Relaxed structures: TiTa2NbC4

One point defect at a time was put into TiTa2NbC4: Nb-on-Ti antisite; Ta-on-Nb antisite. The perfect cell has 32 atoms. Its lattice was held, and the atoms relaxed.

A neutral Nb-on-Ti antisite in TiTa2NbC4 (P4/mmm), 32-atom cell, relaxed in r2SCAN:
{"group": "I4/mmm", "cell": {"a": 6.284, "c": 17.708}, "sites": [["C", "4e", 0, 0, 0.1244], ["C", "4e", 0, 0, 0.3768], ["C", "8f", 0.25, 0.25, 0.25], ["C", "8g", 0, 0.5, 0.1226], ["C", "8h", 0.2473, 0.2473, 0.5], ["Nb", "2a", 0, 0, 0], ["Nb", "4d", 0, 0.5, 0.25], ["Nb", "4e", 0, 0, 0.2492], ["Ta", "16m", 0.2492, 0.2492, 0.3769], ["Ti", "2b", 0, 0, 0.5], ["Ti", "4c", 0, 0.5, 0]]}

A neutral Nb-on-Ti antisite in TiTa2NbC4 (P4/mmm), 32-atom cell, relaxed in PBEsol:
{"group": "I4/mmm", "cell": {"a": 6.246, "c": 17.598}, "sites": [["C", "4e", 0, 0, 0.1245], ["C", "4e", 0, 0, 0.3768], ["C", "8f", 0.25, 0.25, 0.25], ["C", "8g", 0, 0.5, 0.1227], ["C", "8h", 0.2473, 0.2473, 0.5], ["Nb", "2a", 0, 0, 0], ["Nb", "4d", 0, 0.5, 0.25], ["Nb", "4e", 0, 0, 0.2495], ["Ta", "16m", 0.2492, 0.2492, 0.3767], ["Ti", "2b", 0, 0, 0.5], ["Ti", "4c", 0, 0.5, 0]]}

A neutral Ta-on-Nb antisite in TiTa2NbC4 (P4/mmm), 32-atom cell, relaxed in r2SCAN:
{"group": "I4/mmm", "cell": {"a": 6.284, "c": 17.708}, "sites": [["C", "4e", 0, 0, 0.1264], ["C", "4e", 0, 0, 0.3727], ["C", "8f", 0.25, 0.25, 0.25], ["C", "8g", 0, 0.5, 0.1274], ["C", "8h", 0.2484, 0.2484, 0], ["Nb", "2b", 0, 0, 0.5], ["Nb", "4c", 0, 0.5, 0], ["Ta", "2a", 0, 0, 0], ["Ta", "16m", 0.2494, 0.2494, 0.372], ["Ti", "4d", 0, 0.5, 0.25], ["Ti", "4e", 0, 0, 0.2499]]}

A neutral Ta-on-Nb antisite in TiTa2NbC4 (P4/mmm), 32-atom cell, relaxed in PBEsol:
{"group": "I4/mmm", "cell": {"a": 6.246, "c": 17.598}, "sites": [["C", "4e", 0, 0, 0.1266], ["C", "4e", 0, 0, 0.3727], ["C", "8f", 0.25, 0.25, 0.25], ["C", "8g", 0, 0.5, 0.1274], ["C", "8h", 0.2488, 0.2488, 0], ["Nb", "2b", 0, 0, 0.5], ["Nb", "4c", 0, 0.5, 0], ["Ta", "2a", 0, 0, 0], ["Ta", "16m", 0.2495, 0.2495, 0.3723], ["Ti", "4d", 0, 0.5, 0.25], ["Ti", "4e", 0, 0, 0.2499]]}
